Relaxed structures: CaTaO3

A uniaxial stress strained CaTaO3 along [110]. Positive strain is tensile. The atoms and the rest of the lattice relaxed, so that the only stress is the imposed one.

CaTaO3 (Pm-3m), -1.5% uniaxial strain along [110], relaxed in PBEsol (VASP):
{"group": "Cmmm", "cell": {"a": 5.553, "b": 5.707, "c": 3.989}, "sites": [["Ca", "2c", 0, 0.5, 0.5], ["O", "2d", 0, 0, 0.5], ["O", "4e", 0.25, 0.25, 0], ["Ta", "2a", 0, 0, 0]]}

CaTaO3 (Pm-3m), -0.75% uniaxial strain along [110], relaxed in PBEsol (VASP):
{"group": "Cmmm", "cell": {"a": 5.596, "b": 5.673, "c": 3.988}, "sites": [["Ca", "2c", 0, 0.5, 0.5], ["O", "2d", 0, 0, 0.5], ["O", "4e", 0.25, 0.25, 0], ["Ta", "2a", 0, 0, 0]]}

CaTaO3 (Pm-3m), +0.75% uniaxial strain along [110], relaxed in PBEsol (VASP):
{"group": "Cmmm", "cell": {"a": 5.603, "b": 5.68, "c": 3.985}, "sites": [["Ca", "2c", 0, 0.5, 0.5], ["O", "2d", 0, 0, 0.5], ["O", "4e", 0.25, 0.25, 0], ["Ta", "2a", 0, 0, 0]]}

CaTaO3 (Pm-3m), +1.5% uniaxial strain along [110], relaxed in PBEsol (VASP):
{"group": "Cmmm", "cell": {"a": 5.569, "b": 5.722, "c": 3.984}, "sites": [["Ca", "2c", 0, 0.5, 0.5], ["O", "2d", 0, 0, 0.5], ["O", "4e", 0.25, 0.25, 0], ["Ta", "2a", 0, 0, 0]]}

CaTaO3 (Pm-3m), +1.5% uniaxial strain along [110], other dimensions held, relaxed in PBEsol (VASP):
{"group": "Cmmm", "cell": {"a": 5.638, "b": 5.722, "c": 3.987}, "sites": [["Ca", "2c", 0, 0.5, 0.5], ["O", "2d", 0, 0, 0.5], ["O", "4e", 0.25, 0.25, 0], ["Ta", "2a", 0, 0, 0]]}
